Relaxed structures: InGa3P4

In InGa3P4, one P atom in 16 (site 2 of 4) was replaced by S, Se or Sb. All runs used one cell of 32 atoms, in which the atoms and the lattice relaxed.

S substituting for P (site 2 of 4) in InGa3P4 (R3m), 1 in 16, relaxed in PBE (VASP):
{"group": "R3m", "cell": {"a": 7.987, "c": 39.022}, "sites": [["Ga", "3a", 0, 0, 0.2519], ["Ga", "3a", 0, 0, 0.5022], ["Ga", "3a", 0, 0, 0.9977], ["Ga", "9b", 0.0002, 0.5001, 0.9974], ["Ga", "9b", 0.0121, 0.506, 0.5021], ["Ga", "9b", 0.1674, 0.3347, 0.5839], ["In", "3a", 0, 0, 0.7493], ["In", "9b", 0.167, 0.3341, 0.0826], ["P", "3a", 0, 0, 0.4416], ["P", "3a", 0, 0, 0.6833], ["P", "3a", 0, 0, 0.9363], ["P", "9b", 0.0015, 0.5008, 0.1892], ["P", "9b", 0.1668, 0.3335, 0.0168], ["P", "9b", 0.167, 0.3341, 0.7749], ["P", "9b", 0.1671, 0.3343, 0.2693], ["S", "3a", 0, 0, 0.1891]]}

Se substituting for P (site 2 of 4) in InGa3P4 (R3m), 1 in 16, relaxed in PBE (VASP):
{"group": "R3m", "cell": {"a": 8.015, "c": 39.087}, "sites": [["Ga", "3a", 0, 0, 0.2542], ["Ga", "3a", 0, 0, 0.5024], ["Ga", "3a", 0, 0, 0.998], ["Ga", "9b", 0.0003, 0.5001, 0.9977], ["Ga", "9b", 0.0222, 0.5111, 0.5012], ["Ga", "9b", 0.1677, 0.3354, 0.584], ["In", "3a", 0, 0, 0.7486], ["In", "9b", 0.1674, 0.3347, 0.0827], ["P", "3a", 0, 0, 0.4417], ["P", "3a", 0, 0, 0.683], ["P", "3a", 0, 0, 0.9366], ["P", "9b", 0.0009, 0.5004, 0.441], ["P", "9b", 0.0015, 0.5008, 0.1892], ["P", "9b", 0.1668, 0.3336, 0.0169], ["P", "9b", 0.1678, 0.3356, 0.2696], ["Se", "3a", 0, 0, 0.1885]]}

Sb substituting for P (site 2 of 4) in InGa3P4 (R3m), 1 in 16, relaxed in PBE (VASP):
{"group": "R3m", "cell": {"a": 8.011, "c": 39.295}, "sites": [["Ga", "3a", 0, 0, 0.2546], ["Ga", "3a", 0, 0, 0.5021], ["Ga", "3a", 0, 0, 0.9978], ["Ga", "9b", 0.02, 0.51, 0.5009], ["Ga", "9b", 0.1673, 0.3346, 0.5834], ["Ga", "9b", 0.1673, 0.3347, 0.3313], ["In", "3a", 0, 0, 0.7477], ["In", "9b", 0.0001, 0.5, 0.7498], ["P", "3a", 0, 0, 0.4416], ["P", "3a", 0, 0, 0.6833], ["P", "3a", 0, 0, 0.9366], ["P", "9b", 0.0046, 0.5023, 0.4406], ["P", "9b", 0.1667, 0.3335, 0.0173], ["P", "9b", 0.1669, 0.3337, 0.5221], ["P", "9b", 0.1681, 0.3362, 0.2706], ["Sb", "3a", 0, 0, 0.1886]]}
